Relaxed structures: MgNi6Ga8

Films of MgNi6Ga8 were cut with (0001) or (10-11) faces. Each has the bulk's composition, and bare surfaces. Indices refer to the conventional cell of the ordered crystal (R-3). On the hexagonal axes of the simpler crystal in which Mg and Ga aren't told apart, (0001) is of the type {0001}. The in-plane lattice was held at the bulk's, and all atoms relaxed.

MgNi6Ga8 (R-3), relaxed in PBEsol:
{"group": "R-3", "cell": {"a": 7.02, "c": 14.474}, "sites": [["Ga", "6c", 0, 0, 0.3331], ["Ga", "18f", 0.0021, 0.3276, 0.1193], ["Mg", "3a", 0, 0, 0], ["Ni", "18f", 0.0003, 0.343, 0.9519]]}

MgNi6Ga8 (R-3), relaxed in r2SCAN+rVV10:
{"group": "R-3", "cell": {"a": 7.009, "c": 14.462}, "sites": [["Ga", "6c", 0, 0, 0.3333], ["Ga", "18f", 0.0018, 0.3279, 0.1193], ["Mg", "3a", 0, 0, 0], ["Ni", "18f", 0.0003, 0.3426, 0.9518]]}

The (0001) surface of MgNi6Ga8 (R-3), 9.6 Å film, relaxed in r2SCAN:
30
Lattice="7.0359 0 0 -3.5179 6.0932 0 0 0 21.2774" pbc="T T F"
Ga 4.634 0.067 6.576
Ga 1.259 2.047 6.576
Ga 4.661 3.979 6.576
Ni -1.094 2.03 7.466
Ni 2.307 4.131 7.466
Ni -1.213 6.026 7.466
Ga 0 0 8.098
Ga 0 4.062 8.139
Mg 3.518 2.031 8.187
Ni 1.091 2.018 8.993
Ni -2.315 4.14 8.993
Ni 1.225 6.029 8.993
Ga 2.37 0.052 9.897
Ga 5.806 2.027 9.897
Ga 2.378 4.015 9.897
Ga 1.14 2.079 11.381
Ga -2.288 4.066 11.381
Ga 1.148 6.042 11.381
Ni 2.293 0.065 12.284
Ni 5.833 1.954 12.284
Ni 2.427 4.075 12.284
Ga 3.518 2.031 13.138
Mg 0 4.062 13.091
Ga 0 0 13.18
Ni 4.731 0.068 13.811
Ni 1.211 1.963 13.811
Ni 4.612 4.063 13.811
Ga -1.144 2.114 14.701
Ga 2.259 4.046 14.701
Ga -1.116 6.027 14.701

The (0001) surface of MgNi6Ga8 (R-3), 9.6 Å film, relaxed in PBEsol:
30
Lattice="7.0202 0 0 -3.5101 6.0797 0 0 0 21.2774" pbc="T T F"
Ga 4.621 0.072 6.577
Ga 1.262 2.041 6.577
Ga 4.647 3.966 6.577
Ni -1.088 2.025 7.469
Ni 2.3 4.125 7.469
Ni -1.212 6.01 7.469
Ga 0 0 8.123
Mg 3.51 2.027 8.206
Ga 0 4.053 8.159
Ni 1.086 2.016 8.996
Ni -2.307 4.132 8.996
Ni 1.222 6.012 8.996
Ga 2.364 0.053 9.899
Ga 5.792 2.02 9.899
Ga 2.375 4.006 9.899
Ga 1.136 2.074 11.378
Ga -2.282 4.059 11.378
Ga 1.147 6.026 11.378
Ni 2.288 0.068 12.281
Ni 5.817 1.948 12.281
Ni 2.425 4.064 12.281
Ga 3.51 2.027 13.118
Mg 0 4.053 13.072
Ga 0 0 13.154
Ni 4.722 0.07 13.808
Ni 1.21 1.955 13.808
Ni 4.598 4.055 13.808
Ga -1.137 2.114 14.701
Ga 2.248 4.038 14.701
Ga -1.111 6.007 14.701

The (0001) surface of MgNi6Ga8 (R-3), 9.6 Å film, relaxed in r2SCAN+rVV10:
30
Lattice="7.0088 0 0 -3.5044 6.0698 0 0 0 21.2774" pbc="T T F"
Ga 4.619 0.064 6.58
Ga 1.25 2.038 6.58
Ga 4.644 3.968 6.58
Ni -1.09 2.022 7.472
Ni 2.298 4.115 7.472
Ni -1.208 6.003 7.472
Ga 0 0 8.119
Mg 3.504 2.023 8.191
Ga 0 4.047 8.155
Ni 1.089 2.012 8.995
Ni -2.306 4.12 8.995
Ni 1.217 6.007 8.995
Ga 2.36 0.052 9.9
Ga 5.783 2.018 9.9
Ga 2.369 4 9.9
Ga 1.135 2.07 11.377
Ga -2.279 4.052 11.377
Ga 1.144 6.018 11.377
Ni 2.287 0.063 12.282
Ni 5.811 1.949 12.282
Ni 2.415 4.057 12.282
Ga 3.504 2.023 13.122
Mg 0 4.047 13.087
Ga 0 0 13.158
Ni 4.712 0.067 13.805
Ni 1.206 1.955 13.805
Ni 4.595 4.047 13.805
Ga -1.139 2.102 14.697
Ga 2.254 4.032 14.697
Ga -1.115 6.006 14.697

The (10-11) surface of MgNi6Ga8 (R-3), 11.2 Å film, relaxed in r2SCAN:
30
Lattice="6.3135 0.001 0 -2.394 5.842 0 0 0 23.5922" pbc="T T F"
Ga 5.098 1.885 6.743
Ni 3.048 0.759 6.959
Ga -1.26 5.149 7.127
Ni 3.393 3.47 7.393
Ga 1.302 2.126 7.615
Ga 1.599 4.791 8.238
Ni -0.544 3.27 8.651
Mg 3.726 1.744 9.132
Ni -0.364 5.799 9.302
Ga 3.894 4.474 9.672
Ga 0.195 1.284 10.077
Ni 2.055 5.683 10.651
Ga 0.239 4.078 10.808
Ni 4.741 2.514 11.234
Ga 2.564 1.071 11.551
Ga 2.879 3.75 12.041
Ni 0.702 2.307 12.358
Ga 5.204 0.743 12.784
Ni 0.995 4.981 12.941
Ga -1.065 3.536 13.516
Ga 1.549 0.347 13.92
Ni 3.413 4.864 14.291
Mg 1.717 3.077 14.46
Ni -0.327 1.55 14.941
Ga 3.844 0.03 15.355
Ga 4.141 2.695 15.977
Ni 2.05 1.351 16.2
Ga -2.004 5.513 16.466
Ni 2.395 4.062 16.634
Ga 0.345 2.936 16.849

The (10-11) surface of MgNi6Ga8 (R-3), 11.2 Å film, relaxed in PBEsol:
30
Lattice="6.3012 -0.0002 0 -2.3904 5.8302 0 0 0 23.5922" pbc="T T F"
Ga 5.091 1.839 6.772
Ni 3.024 0.77 6.984
Ga -1.303 5.18 7.135
Ni 3.391 3.458 7.4
Ga 1.297 2.16 7.617
Ga 1.612 4.807 8.235
Ni -0.548 3.284 8.643
Mg 3.699 1.763 9.155
Ni -0.364 5.79 9.306
Ga 3.89 4.472 9.687
Ga 0.187 1.291 10.063
Ni 2.048 5.679 10.652
Ga 0.245 4.068 10.803
Ni 4.735 2.512 11.245
Ga 2.554 1.062 11.554
Ga 2.877 3.748 12.038
Ni 0.696 2.298 12.347
Ga 5.186 0.742 12.789
Ni 0.993 4.961 12.94
Ga -1.057 3.519 13.529
Ga 1.542 0.338 13.905
Ni 3.406 4.85 14.286
Mg 1.732 3.047 14.437
Ni -0.321 1.526 14.949
Ga 3.819 0.003 15.357
Ga 4.134 2.65 15.975
Ni 2.04 1.351 16.193
Ga -1.957 5.461 16.457
Ni 2.408 4.04 16.609
Ga 0.341 2.97 16.82

The (10-11) surface of MgNi6Ga8 (R-3), 11.2 Å film, relaxed in r2SCAN+rVV10:
30
Lattice="6.2939 -0.0021 0 -2.3894 5.8227 0 0 0 23.5922" pbc="T T F"
Ga 5.097 1.862 6.756
Ni 3.048 0.744 6.969
Ga -1.266 5.132 7.137
Ni 3.385 3.444 7.401
Ga 1.303 2.106 7.641
Ga 1.597 4.763 8.252
Ni -0.539 3.26 8.659
Mg 3.723 1.731 9.137
Ni -0.364 5.78 9.305
Ga 3.883 4.451 9.682
Ga 0.196 1.277 10.086
Ni 2.049 5.661 10.654
Ga 0.238 4.064 10.811
Ni 4.724 2.503 11.235
Ga 2.557 1.067 11.549
Ga 2.866 3.734 12.044
Ni 0.699 2.298 12.358
Ga 5.186 0.737 12.782
Ni 0.986 4.963 12.938
Ga -1.066 3.527 13.506
Ga 1.541 0.35 13.91
Ni 3.399 4.844 14.288
Mg 1.701 3.071 14.455
Ni -0.331 1.544 14.933
Ga 3.827 0.038 15.34
Ga 4.12 2.696 15.951
Ni 2.039 1.357 16.191
Ga -1.994 5.494 16.455
Ni 2.376 4.057 16.623
Ga 0.327 2.939 16.837
